Relaxed structures: InNbP2Br2

Sheets with different numbers of (100) layers were taken from layered InNbP2Br2, stacked as in the bulk. Indices refer to the conventional cell of the ordered crystal (Pm). Each sheet stands free in vacuum, and its atoms and in-plane lattice relaxed.

A sheet of InNbP2Br2 (Pm), 1 layer, relaxed in PBE+D3(BJ) (VASP):
6
Lattice="6.7127 0 0 0 3.6767 0 0 0 16.1751" pbc="T T F"
P 2.086 0 6.454
P 5.88 1.838 6.523
In 3.526 1.838 7.585
Nb 0.169 0 7.752
Br 4.309 0 9.569
Br 0.812 1.838 9.685

A sheet of InNbP2Br2 (Pm), 2 layers, relaxed in PBE+D3(BJ) (VASP):
12
Lattice="6.7134 0 0 0 3.6725 0 0 0 22.1897" pbc="T T F"
P 2.073 0 6.426
P 5.846 1.836 6.507
In 3.498 1.836 7.581
Nb 0.155 0 7.723
Br 4.292 0 9.568
Br 0.808 1.836 9.641
P 1.669 0 12.528
P 5.499 1.836 12.539
In 3.149 1.836 13.579
Nb 6.458 0 13.813
Br 3.908 0 15.583
Br 0.394 1.836 15.735
